Computed properties of TiRu7 (Cmm2)

This crystal was built from MoRu7 (Cmm2; itself made from Ru by substitution) by replacing Mo by Ti.

We optimised the atoms and lattice with plane-wave r2SCAN, keeping the symmetry. For comparison we relaxed it with PBEsol.

Computing times, on virtual CPUs of a shared AMD EPYC server
Method | k-points | One run
r2SCAN | 8×8×8 | 2 min on 1 CPU
PBEsol | 8×8×8 | 86 s on 1 CPU
r2SCAN+SOC | 8×8×8 | 3.2 min on 2 CPUs
One run is the wall time to compute the 8-atom cell from scratch, at fixed geometry with those k-points, plus any analysis of its bands, orbitals and charges, which differs between methods.

The resistivity is only the part that phonons cause in a perfect, ordered crystal, by the Boltzmann equation with harmonic phonons and no thermal expansion. In tests, half of 74 compounds measured 1.1 to 2 times r2SCAN's value, or 1.2 to 2.1 times PBEsol's, in part from their defects. A quarter measured more, carbides often several times as much, and a few about a third less than was computed. The mean over directions is the inverse of the mean conductivity, and is near a polycrystal's value. The density of states is a broadened average over interpolated bands, and can be 20% or more from the value at the Fermi level itself.

{"space_group": "Cmm2 (No. 35)", "abc_angstrom": [5.449, 8.614, 4.674], "angles": [90, 90, 90], "sites": [["Ti", "2b", 0, 0.5, 0.325], ["Ru", "4d", 0.25, 0, 0.8264], ["Ru", "4e", 0, 0.2463, 0.6695], ["Ru", "4c", 0.25, 0.25, 0.1728], ["Ru", "2a", 0, 0, 0.3375]]}

Property | r2SCAN | PBEsol
Formation energy (eV/atom) | −0.148 | −0.135
Volume per atom (Å³) | 13.71 | 13.52
Resistivity from phonons at 300 K (mean over directions), in μΩ cm | 28.3 | 26.1
Bulk modulus (GPa) | n/a | 312
Density of states at E_F (states/eV per atom) | 0.85 | 0.88
Shear modulus (GPa) | n/a | 172
Debye temperature from elasticity (K) | n/a | 535
Highest phonon at Γ (cm⁻¹) | n/a | 273

It has no band gap in r2SCAN, and the states at the Fermi level are mainly Ru d.

At 0 K, r2SCAN finds no imaginary vibration in a supercell of 96 atoms.